Relaxed structures: In3AlGaN2As3

Films of In3AlGaN2As3 with (010) faces were cut to different thicknesses. Each has the bulk's composition, and bare surfaces. Indices refer to the conventional cell of the ordered crystal (Cm). The in-plane lattice was held at the bulk's, and all atoms relaxed.

The (010) surface of In3AlGaN2As3 (Cm), 3.9 Å film, relaxed in PBE:
20
Lattice="19.5719 -0.0001 0 -0.033 5.4647 0 0 0 14.9429" pbc="T T F"
As 6.043 2.668 5.389
As 1.535 2.468 5.721
As 10.025 2.41 5.885
In 3.926 1.503 6.366
Ga 7.822 1.455 6.531
Al 5.863 4.517 6.982
N 4.179 5.127 7.341
In 19.228 1.645 7.436
In 2.2 4.353 7.428
N 7.492 5.276 7.361
In 12.002 1.62 7.515
In 9.425 4.378 7.507
N 13.982 2.395 7.602
N 17.295 2.544 7.582
Al 15.665 1.785 7.961
Ga 17.591 4.188 8.412
In 13.695 4.236 8.577
As 0.223 5.142 9.058
As 11.305 5.2 9.222
As 15.812 5.4 9.554

The (010) surface of In3AlGaN2As3 (Cm), 5.8 Å film, relaxed in PBE:
30
Lattice="19.5719 -0.0001 0 -0.033 5.4647 0 0 0 16.8859" pbc="T T F"
As 9.617 2.604 6.028
As 1.957 2.757 5.979
As 6.012 2.889 6.277
In 12.066 1.688 6.596
N 13.993 2.506 6.63
In 19.185 1.725 6.673
In 3.989 1.305 6.819
Al 15.664 1.842 6.826
N 17.294 2.656 6.783
Ga 7.765 1.327 6.997
Ga 17.485 3.711 8.443
In 13.773 3.767 8.443
In 9.301 3.936 8.443
In 2.322 3.957 8.443
Al 5.868 4.292 8.443
As 11.617 5.242 8.443
As 19.512 5.19 8.443
N 4.175 5.258 8.443
N 7.513 5.421 8.443
As 15.748 5.43 8.443
Ga 7.765 1.327 9.889
In 3.989 1.305 10.067
Al 15.664 1.842 10.06
N 17.294 2.656 10.103
In 19.185 1.725 10.213
In 12.066 1.688 10.29
N 13.993 2.506 10.256
As 6.012 2.889 10.609
As 9.617 2.604 10.858
As 1.957 2.757 10.907

The (010) surface of In3AlGaN2As3 (Cm), 7.8 Å film, relaxed in PBE:
40
Lattice="19.5719 -0.0001 0 -0.033 5.4647 0 0 0 18.8288" pbc="T T F"
As 1.861 2.726 5.825
As 9.675 2.589 5.92
As 6.043 2.887 6.056
In 3.98 1.429 6.771
In 12.074 1.754 6.75
In 19.181 1.775 6.864
N 14.023 2.515 6.887
Ga 7.775 1.424 7.005
Al 15.665 1.811 7.124
N 17.274 2.644 7.117
In 2.302 4.082 8.128
Al 5.873 4.371 8.121
In 9.323 4.082 8.159
N 4.179 5.286 8.235
N 7.507 5.451 8.315
As 19.47 5.216 8.506
As 11.672 5.286 8.502
In 13.789 3.756 8.641
Ga 17.476 3.739 8.681
As 15.768 0.02 8.754
Ga 7.706 1.006 10.148
As 5.966 2.752 10.075
In 4.019 1.024 10.188
As 9.701 2.484 10.323
As 1.902 2.554 10.327
N 17.31 2.719 10.513
N 13.981 2.553 10.594
In 12.104 1.35 10.701
In 19.126 1.349 10.669
Al 15.675 1.639 10.708
Al 5.863 4.543 11.705
N 7.472 5.376 11.712
Ga 17.545 4.157 11.824
N 4.221 5.247 11.942
In 9.379 4.507 11.965
In 13.75 4.161 12.058
In 2.272 4.487 12.079
As 15.845 0.155 12.773
As 19.445 5.321 12.909
As 11.63 5.458 13.003
